Computed properties of CsRbLiDyBr6 (Pmmm)

This crystal was derived from Rb2LiDyBr6 (I4/mmm) by rearranging the Li and Dy atoms into a pattern of space group P4/mmm, then replacing 50% of the Rb by Cs in an ordered pattern.

How was it computed?
We optimised the atoms and lattice with plane-wave PBEsol in our DFT code, keeping the symmetry. We then ran the hybrid HSE06 (our DFT code) on the result.

Computing times, on virtual CPUs of a shared AMD EPYC server
Method | k-points | One run
PBEsol (our DFT code) | 4×4×6 | 1.9 min on 2 CPUs
r2SCAN (VASP) | 4×4×6 | not given
r2SCANh (VASP) | 2×2×3 | not given
HSE06 (our DFT code) | 2×2×3 | 4 min on 2 CPUs
One run is the wall time to compute the 10-atom cell from scratch, at fixed geometry with those k-points, plus any analysis of its bands, orbitals and charges, which differs between methods.

A machine-learned potential finds that this structure, once disturbed, distorts and gains at least 7 meV per atom. The formation energy's elemental references include the Br2 molecule. PBEsol: Without U the 4f levels lie too near the Fermi level. HSE06: An open 4f shell can settle in one of several states, which need not be the lowest. Bulk CsRbLiDyBr6 was computed with parallel spins. At its relaxed geometry under PBEsol, the lower of two antiparallel starts ends within 15 meV per magnetic atom, so the true order is left open. A review of the runs doubts the band gap from HSE06 (our DFT code), as the k-points may have missed a band edge, or a crossing of bands.

Where are the atoms?
The crystal is orthorhombic (Pmmm). Its primitive cell in POSCAR format:
CsRbLiDyBr6
1.0
-3.8303 3.8303 5.4169
3.849 -3.849 5.4433
3.915 3.915 0
Li Dy Br Cs Rb
1 1 6 1 1
Direct
0 0 0
0.5 0.5 0
0.2476 0.2513 0
0.7524 0.7487 0
0 0 0.5
0.5 0.5 0.5
0.2476 0.7487 0
0.7524 0.2513 0
0.5 0 0.5
0 0.5 0.5

What does the calculation predict?
Property | Method and value
Band gap (eV) | PBEsol gives 0.15, HSE06 gives 3.82
Formation energy (eV/atom) | PBEsol gives −1.892
Spin moment per atom (μB) | PBEsol gives 0.50, HSE06 gives 0.50
Volume per atom (Å³) | PBEsol gives 32.65

The PBEsol gap is so narrow that the bands may be crossed or inverted. The machine-learned potential PET-OMat-S disagrees on the volume per atom, giving 35.33 Å³.

What is known of its stability?
At 0 K, the machine-learned potential PET-OMat-S finds it unstable, with imaginary vibration at the zone centre (down to 87i cm⁻¹).